Relaxed structures: Sr4PSbI2

In Sr4PSbI2, one Sb atom in 4 was replaced by Ge, Sn or Te. All runs used one cell of 32 atoms, in which the atoms and the lattice relaxed.

Sr4PSbI2 (P2/m), relaxed in r2SCAN:
{"group": "P2/m", "cell": {"a": 8.149, "b": 4.687, "c": 8.327, "beta": 109.07}, "sites": [["I", "1f", 0, 0.5, 0.5], ["I", "1g", 0.5, 0, 0.5], ["P", "1e", 0.5, 0.5, 0], ["Sb", "1a", 0, 0, 0], ["Sr", "2m", 0.2789, 0, 0.8009], ["Sr", "2n", 0.2497, 0.5, 0.2039]]}

Sr4PSbI2 (P2/m), relaxed in r2SCAN+D3(BJ)-ATM:
{"group": "P2/m", "cell": {"a": 8.106, "b": 4.663, "c": 8.259, "beta": 109.11}, "sites": [["I", "1f", 0, 0.5, 0.5], ["I", "1g", 0.5, 0, 0.5], ["P", "1e", 0.5, 0.5, 0], ["Sb", "1a", 0, 0, 0], ["Sr", "2m", 0.2786, 0, 0.7996], ["Sr", "2n", 0.25, 0.5, 0.2053]]}

Ge substituting for Sb in Sr4PSbI2 (P2/m), 1 in 4, spin-polarized, relaxed in r2SCAN:
{"group": "C2/m", "cell": {"a": 16.287, "b": 18.488, "c": 9.606, "beta": 124.62}, "sites": [["Ge", "2a", 0, 0, 0], ["I", "2c", 0, 0, 0.5], ["I", "2d", 0, 0.5, 0.5], ["I", "4h", 0, 0.2476, 0.5], ["I", "8j", 0.2491, 0.3748, 0.4981], ["P", "8j", 0.2499, 0.3752, 0.9998], ["Sb", "2b", 0, 0.5, 0], ["Sb", "4g", 0, 0.246, 0], ["Sr", "4i", 0.2355, 0, 0.1984], ["Sr", "4i", 0.2382, 0.5, 0.1978], ["Sr", "8j", 0.0226, 0.1196, 0.7966], ["Sr", "8j", 0.0228, 0.3738, 0.7953], ["Sr", "8j", 0.2396, 0.2496, 0.1992]]}

Ge substituting for Sb in Sr4PSbI2 (P2/m), 1 in 4, spin-polarized, relaxed in PBEsol:
{"group": "C2/m", "cell": {"a": 16.066, "b": 18.185, "c": 9.47, "beta": 124.76}, "sites": [["Ge", "2a", 0, 0, 0], ["I", "2c", 0, 0, 0.5], ["I", "2d", 0, 0.5, 0.5], ["I", "4h", 0, 0.2473, 0.5], ["I", "8j", 0.2489, 0.3746, 0.4975], ["P", "8j", 0.2497, 0.3751, 0.9997], ["Sb", "2b", 0, 0.5, 0], ["Sb", "4g", 0, 0.2462, 0], ["Sr", "4i", 0.2356, 0, 0.2], ["Sr", "4i", 0.2392, 0.5, 0.1998], ["Sr", "8j", 0.0217, 0.1196, 0.7941], ["Sr", "8j", 0.022, 0.3738, 0.7923], ["Sr", "8j", 0.2405, 0.2497, 0.2013]]}

Ge substituting for Sb in Sr4PSbI2 (P2/m), 1 in 4, spin-polarized, relaxed in r2SCAN+D3(BJ)-ATM:
{"group": "C2/m", "cell": {"a": 16.2, "b": 18.389, "c": 9.541, "beta": 124.7}, "sites": [["Ge", "2a", 0, 0, 0], ["I", "2c", 0, 0, 0.5], ["I", "2d", 0, 0.5, 0.5], ["I", "4h", 0, 0.2475, 0.5], ["I", "8j", 0.249, 0.3747, 0.4978], ["P", "8j", 0.2499, 0.3752, 0.9996], ["Sb", "2b", 0, 0.5, 0], ["Sb", "4g", 0, 0.2462, 0], ["Sr", "4i", 0.2358, 0, 0.1997], ["Sr", "4i", 0.2387, 0.5, 0.1989], ["Sr", "8j", 0.022, 0.1196, 0.7954], ["Sr", "8j", 0.0223, 0.3738, 0.7939], ["Sr", "8j", 0.24, 0.2497, 0.2004]]}

Sn substituting for Sb in Sr4PSbI2 (P2/m), 1 in 4, spin-polarized, relaxed in r2SCAN:
{"group": "C2/m", "cell": {"a": 16.399, "b": 18.559, "c": 9.634, "beta": 124.74}, "sites": [["I", "2c", 0, 0, 0.5], ["I", "2d", 0, 0.5, 0.5], ["I", "4h", 0, 0.2498, 0.5], ["I", "8j", 0.2474, 0.3741, 0.4963], ["P", "8j", 0.2481, 0.3745, 0.0006], ["Sb", "2b", 0, 0.5, 0], ["Sb", "4g", 0, 0.2454, 0], ["Sn", "2a", 0, 0, 0], ["Sr", "4i", 0.2377, 0.5, 0.1991], ["Sr", "4i", 0.2418, 0, 0.2002], ["Sr", "8j", 0.022, 0.3736, 0.7968], ["Sr", "8j", 0.0255, 0.1231, 0.7921], ["Sr", "8j", 0.2385, 0.2487, 0.1989]]}

Sn substituting for Sb in Sr4PSbI2 (P2/m), 1 in 4, spin-polarized, relaxed in PBEsol:
{"group": "C2/m", "cell": {"a": 16.179, "b": 18.249, "c": 9.499, "beta": 124.91}, "sites": [["I", "2c", 0, 0, 0.5], ["I", "2d", 0, 0.5, 0.5], ["I", "4h", 0, 0.2499, 0.5], ["I", "8j", 0.2477, 0.3741, 0.4963], ["P", "8j", 0.2479, 0.3745, 0.0007], ["Sb", "2b", 0, 0.5, 0], ["Sb", "4g", 0, 0.2449, 0], ["Sn", "2a", 0, 0, 0], ["Sr", "4i", 0.2386, 0.5, 0.2012], ["Sr", "4i", 0.2422, 0, 0.2016], ["Sr", "8j", 0.0211, 0.3735, 0.7941], ["Sr", "8j", 0.0246, 0.123, 0.7891], ["Sr", "8j", 0.2395, 0.2486, 0.201]]}

Sn substituting for Sb in Sr4PSbI2 (P2/m), 1 in 4, spin-polarized, relaxed in r2SCAN+D3(BJ)-ATM:
{"group": "C2/m", "cell": {"a": 16.313, "b": 18.46, "c": 9.573, "beta": 124.87}, "sites": [["I", "2c", 0, 0, 0.5], ["I", "2d", 0, 0.5, 0.5], ["I", "4h", 0, 0.2499, 0.5], ["I", "8j", 0.2479, 0.3742, 0.4968], ["P", "8j", 0.2482, 0.3745, 0.0007], ["Sb", "2b", 0, 0.5, 0], ["Sb", "4g", 0, 0.2453, 0], ["Sn", "2a", 0, 0, 0], ["Sr", "4i", 0.2383, 0.5, 0.2004], ["Sr", "4i", 0.2422, 0, 0.2012], ["Sr", "8j", 0.0215, 0.3736, 0.7956], ["Sr", "8j", 0.0247, 0.1232, 0.7905], ["Sr", "8j", 0.2391, 0.2487, 0.2001]]}

Te substituting for Sb in Sr4PSbI2 (P2/m), 1 in 4, relaxed in r2SCAN:
{"group": "C2/m", "cell": {"a": 16.283, "b": 18.651, "c": 9.523, "beta": 124.86}, "sites": [["I", "2c", 0, 0, 0.5], ["I", "2d", 0, 0.5, 0.5], ["I", "4h", 0, 0.2509, 0.5], ["I", "8j", 0.2471, 0.1236, 0.4953], ["P", "8j", 0.2485, 0.1244, 0.9994], ["Sb", "2b", 0, 0.5, 0], ["Sb", "4g", 0, 0.2488, 0], ["Sr", "4i", 0.2395, 0.5, 0.2015], ["Sr", "4i", 0.2441, 0, 0.2026], ["Sr", "8j", 0.0226, 0.3751, 0.7952], ["Sr", "8j", 0.023, 0.1275, 0.7904], ["Sr", "8j", 0.2399, 0.25, 0.2008], ["Te", "2a", 0, 0, 0]]}

Te substituting for Sb in Sr4PSbI2 (P2/m), 1 in 4, relaxed in PBEsol:
{"group": "C2/m", "cell": {"a": 16.051, "b": 18.365, "c": 9.374, "beta": 125.01}, "sites": [["I", "2c", 0, 0, 0.5], ["I", "2d", 0, 0.5, 0.5], ["I", "4h", 0, 0.2508, 0.5], ["I", "8j", 0.2473, 0.1237, 0.4952], ["P", "8j", 0.2485, 0.1244, 0.9994], ["Sb", "2b", 0, 0.5, 0], ["Sb", "4g", 0, 0.2489, 0], ["Sr", "4i", 0.2405, 0.5, 0.2035], ["Sr", "4i", 0.2445, 0, 0.2045], ["Sr", "8j", 0.0216, 0.3752, 0.7922], ["Sr", "8j", 0.0219, 0.1273, 0.7878], ["Sr", "8j", 0.2408, 0.2501, 0.203], ["Te", "2a", 0, 0, 0]]}

Te substituting for Sb in Sr4PSbI2 (P2/m), 1 in 4, relaxed in r2SCAN+D3(BJ)-ATM:
{"group": "C2/m", "cell": {"a": 16.195, "b": 18.551, "c": 9.459, "beta": 124.97}, "sites": [["I", "2c", 0, 0, 0.5], ["I", "2d", 0, 0.5, 0.5], ["I", "4h", 0, 0.251, 0.5], ["I", "8j", 0.2472, 0.1237, 0.4953], ["P", "8j", 0.2485, 0.1244, 0.9994], ["Sb", "2b", 0, 0.5, 0], ["Sb", "4g", 0, 0.2488, 0], ["Sr", "4i", 0.24, 0.5, 0.2026], ["Sr", "4i", 0.2444, 0, 0.2038], ["Sr", "8j", 0.022, 0.3751, 0.7937], ["Sr", "8j", 0.0223, 0.1274, 0.7889], ["Sr", "8j", 0.2404, 0.25, 0.2021], ["Te", "2a", 0, 0, 0]]}
